Relaxed structures: HfZrCoSi2

One point defect at a time was put into HfZrCoSi2: Co-on-Hf antisite; C interstitial. The perfect cell has 30 atoms. Its lattice was held, and the atoms relaxed.

HfZrCoSi2 (C2/m), relaxed in PBEsol:
{"group": "C2/m", "cell": {"a": 9.79, "b": 3.837, "c": 9.321, "beta": 118.45}, "sites": [["Co", "4i", 0.2232, 0.5, 0.8748], ["Hf", "4i", 0.0016, 0, 0.1739], ["Si", "4i", 0.0122, 0.5, 0.3752], ["Si", "4i", 0.143, 0.5, 0.0702], ["Zr", "4i", 0.1881, 0, 0.6019]]}

A neutral Co-on-Hf antisite in HfZrCoSi2 (C2/m), 30-atom cell, spin-polarized, relaxed in r2SCAN:
30
Lattice="-4.929 -5.7776 0.0007 -4.929 5.7776 0.0007 4.4786 0 -8.2348" pbc="T T T"
Si 0.633 0 -7.687
Si 0.626 -3.861 -7.639
Si 0.626 3.861 -7.639
Co 1.701 -1.921 -7.201
Co -3.229 0 -7.187
Co 1.701 1.921 -7.201
Hf -1.232 -1.893 -6.798
Co -6.062 0 -6.813
Hf -1.232 1.893 -6.798
Si -1.974 -3.941 -5.234
Si -1.974 3.941 -5.234
Si -2.015 0 -5.103
Zr -4.086 -1.919 -4.955
Zr 0.845 0 -4.979
Zr -4.086 1.919 -4.955
Zr -1.277 -1.953 -3.294
Zr -6.205 0 -3.268
Zr -1.277 1.953 -3.294
Si -3.345 -3.869 -3.113
Si -3.353 0 -3.065
Si -3.345 3.869 -3.113
Hf -4.181 -1.957 -1.42
Hf 0.729 0 -1.401
Hf -4.181 1.957 -1.42
Co -7.099 -1.933 -1.021
Co -2.159 0 -1.008
Co -7.099 1.933 -1.021
Si -6.046 0 -0.573
Si -6.048 -3.873 -0.534
Si -6.048 3.873 -0.534

A neutral Co-on-Hf antisite in HfZrCoSi2 (C2/m), 30-atom cell, spin-polarized, relaxed in PBEsol:
30
Lattice="-4.8951 -5.7554 -0.002 -4.8951 5.7554 -0.002 4.4433 0 -8.1937" pbc="T T T"
Si 0.594 -3.87 -7.592
Si 0.632 0 -7.645
Si 0.594 3.87 -7.592
Co 1.684 -1.929 -7.169
Co -3.193 0 -7.152
Co 1.684 1.929 -7.169
Hf -1.225 -1.891 -6.766
Co -5.986 0 -6.782
Hf -1.225 1.891 -6.766
Si -1.947 -3.938 -5.228
Si -1.947 3.938 -5.228
Si -1.974 0 -5.073
Zr 0.853 0 -4.973
Zr -4.05 -1.898 -4.933
Zr -4.05 1.898 -4.933
Zr -1.281 -1.963 -3.274
Zr -6.167 0 -3.255
Zr -1.281 1.963 -3.274
Si -3.329 -3.855 -3.106
Si -3.329 3.855 -3.106
Si -3.349 0 -3.042
Hf -4.161 -1.965 -1.409
Hf 0.72 0 -1.416
Hf -4.161 1.965 -1.409
Co -7.059 -1.927 -1.004
Co -2.168 0 -1.025
Co -7.059 1.927 -1.004
Si -6.001 0 -0.579
Si -6.01 -3.873 -0.531
Si -6.01 3.873 -0.531

A neutral C interstitial in HfZrCoSi2 (C2/m), 30-atom cell, relaxed in r2SCAN:
31
Lattice="-4.929 -5.7776 0.0007 -4.929 5.7776 0.0007 4.4786 0 -8.2348" pbc="T T T"
Si 0.632 -3.879 -7.664
Si 0.823 0 -7.711
Si 0.632 3.879 -7.664
Co -3.194 0 -7.246
Co 1.694 -1.988 -7.138
Co 1.694 1.988 -7.138
Hf -1.179 -1.912 -6.771
Hf 3.711 0 -6.835
Hf -1.179 1.912 -6.771
Si -2.034 -3.876 -5.168
Si -2.034 3.876 -5.168
Si -2.001 0 -5.09
Zr -4.065 -1.904 -4.969
Zr -4.065 1.904 -4.969
Zr 0.786 0 -4.889
Zr -1.254 -2.098 -3.273
Zr -6.256 0 -3.255
Zr -1.254 2.098 -3.273
Si -3.453 0 -3.153
Si -3.328 -3.818 -3.075
C -0.858 0 -3.113
Si -3.328 3.818 -3.075
Hf 0.739 0 -1.475
Hf -4.109 -1.908 -1.414
Co -1.971 0 -1.444
Hf -4.109 1.908 -1.414
Co -7.074 -1.903 -0.981
Co -7.074 1.903 -0.981
Si -6.075 -3.845 -0.529
Si -5.965 0 -0.548
Si -6.075 3.845 -0.529

A neutral C interstitial in HfZrCoSi2 (C2/m), 30-atom cell, relaxed in PBEsol:
31
Lattice="-4.8951 -5.7554 -0.002 -4.8951 5.7554 -0.002 4.4433 0 -8.1937" pbc="T T T"
Si 0.839 0 -7.688
Si 0.623 -3.866 -7.628
Si 0.623 3.866 -7.628
Co -3.17 0 -7.197
Co 1.672 -1.984 -7.081
Co 1.672 1.984 -7.081
Hf -6.102 0 -6.798
Hf -1.169 -1.905 -6.74
Hf -1.169 1.905 -6.74
Si -2.009 -3.862 -5.139
Si -1.977 0 -5.059
Si -2.009 3.862 -5.139
Zr -4.036 -1.895 -4.948
Zr 0.784 0 -4.869
Zr -4.036 1.895 -4.948
Zr -1.251 -2.094 -3.256
Zr -1.251 2.094 -3.256
Zr -6.222 0 -3.24
Si -3.323 -3.804 -3.067
Si -3.447 0 -3.141
C -0.847 0 -3.11
Si -3.323 3.804 -3.067
Co -1.957 0 -1.454
Hf 0.735 0 -1.467
Hf -4.089 -1.904 -1.411
Hf -4.089 1.904 -1.411
Co -7.026 -1.896 -0.997
Co -7.026 1.896 -0.997
Si -5.92 0 -0.551
Si -6.045 -3.837 -0.528
Si -6.045 3.837 -0.528
